Relaxed structures: Mo2Cr3Fe

In Mo2Cr3Fe, a fraction x of the Cr atoms was replaced by Mn. Every composition used one cell of 12 atoms with 6 of these sites, and the atoms and the lattice relaxed.

Mo2Cr3Fe (R-3m), relaxed in r2SCAN:
{"group": "R-3m", "cell": {"a": 4.693, "c": 11.875}, "sites": [["Cr", "9d", 0, 0.5, 0.5], ["Fe", "3a", 0, 0, 0], ["Mo", "6c", 0, 0, 0.376]]}

Mo2MnCr2Fe (C2/m), relaxed in r2SCAN:
{"group": "C2/m", "cell": {"a": 8.109, "b": 4.655, "c": 4.849, "beta": 125.61}, "sites": [["Cr", "4f", 0.25, 0.25, 0.5], ["Fe", "2a", 0, 0, 0], ["Mn", "2c", 0, 0, 0.5], ["Mo", "4i", 0.1206, 0.5, 0.87]]}

Mo2MnCr2Fe (C2/m), relaxed in PBEsol:
{"group": "C2/m", "cell": {"a": 8.076, "b": 4.636, "c": 4.805, "beta": 125.38}, "sites": [["Cr", "4f", 0.25, 0.25, 0.5], ["Fe", "2a", 0, 0, 0], ["Mn", "2c", 0, 0, 0.5], ["Mo", "4i", 0.122, 0.5, 0.8714]]}

Mo2Mn2CrFe (C2/m), relaxed in r2SCAN:
{"group": "C2/m", "cell": {"a": 8.007, "b": 4.671, "c": 4.703, "beta": 123.58}, "sites": [["Cr", "2c", 0, 0, 0.5], ["Fe", "2a", 0, 0, 0], ["Mn", "4f", 0.25, 0.25, 0.5], ["Mo", "4i", 0.125, 0.5, 0.8706]]}

Mo2Mn2CrFe (C2/m), relaxed in PBEsol:
{"group": "C2/m", "cell": {"a": 7.984, "b": 4.657, "c": 4.683, "beta": 123.87}, "sites": [["Cr", "2c", 0, 0, 0.5], ["Fe", "2a", 0, 0, 0], ["Mn", "4f", 0.25, 0.25, 0.5], ["Mo", "4i", 0.1248, 0.5, 0.8726]]}

Mo4Mn5CrFe2 (C2/m), relaxed in PBEsol:
{"group": "C2/m", "cell": {"a": 7.998, "b": 4.637, "c": 8.206, "beta": 109.33}, "sites": [["Cr", "2a", 0, 0, 0], ["Fe", "4i", 0.2488, 0.5, 0.7494], ["Mn", "2d", 0, 0.5, 0.5], ["Mn", "4e", 0.25, 0.25, 0], ["Mn", "4f", 0.25, 0.25, 0.5], ["Mo", "4i", 0.0619, 0.5, 0.1886], ["Mo", "4i", 0.0624, 0, 0.6849]]}

Mo2Mn3Fe (R-3m), spin-polarized, relaxed in r2SCAN (doubtful):
{"group": "R-3m", "cell": {"a": 4.688, "c": 11.694}, "sites": [["Fe", "3a", 0, 0, 0], ["Mn", "9d", 0, 0.5, 0.5], ["Mo", "6c", 0, 0, 0.3753]]}

Mo2Mn3Fe (R-3m), spin-polarized, relaxed in PBEsol:
{"group": "R-3m", "cell": {"a": 4.623, "c": 11.565}, "sites": [["Fe", "3a", 0, 0, 0], ["Mn", "9d", 0, 0.5, 0.5], ["Mo", "6c", 0, 0, 0.3753]]}
